Relaxed structures: Li2O

In Li2O, one O atom in 16 was replaced by Si or Ge. All runs used one cell of 48 atoms, in which the atoms and the lattice relaxed.

Si substituting for O in Li2O (Fm-3m), 1 in 16, spin-polarized, relaxed in r2SCAN (VASP):
{"group": "Im-3m", "cell": {"a": 9.36}, "sites": [["Li", "16f", 0.1443, 0.1443, 0.1443], ["Li", "48k", 0.1203, 0.3767, 0.3767], ["O", "6b", 0, 0, 0.5], ["O", "24h", 0, 0.2569, 0.2569], ["Si", "2a", 0, 0, 0]]}

Si substituting for O in Li2O (Fm-3m), 1 in 16, spin-polarized, relaxed in PBEsol (Quantum ESPRESSO):
{"group": "Im-3m", "cell": {"a": 9.386}, "sites": [["Li", "16f", 0.1438, 0.1438, 0.1438], ["Li", "48k", 0.1206, 0.3768, 0.3768], ["O", "6b", 0, 0, 0.5], ["O", "24h", 0, 0.2567, 0.2567], ["Si", "2a", 0, 0, 0]]}

Ge substituting for O in Li2O (Fm-3m), 1 in 16, spin-polarized, relaxed in r2SCAN (VASP):
{"group": "Im-3m", "cell": {"a": 9.362}, "sites": [["Ge", "2a", 0, 0, 0], ["Li", "16f", 0.1445, 0.1445, 0.1445], ["Li", "48k", 0.1201, 0.3767, 0.3767], ["O", "6b", 0, 0, 0.5], ["O", "24h", 0, 0.2569, 0.2569]]}

Ge substituting for O in Li2O (Fm-3m), 1 in 16, spin-polarized, relaxed in PBEsol (Quantum ESPRESSO):
{"group": "Im-3m", "cell": {"a": 9.39}, "sites": [["Ge", "2a", 0, 0, 0], ["Li", "16f", 0.1441, 0.1441, 0.1441], ["Li", "48k", 0.1205, 0.3768, 0.3768], ["O", "6b", 0, 0, 0.5], ["O", "24h", 0, 0.2568, 0.2568]]}
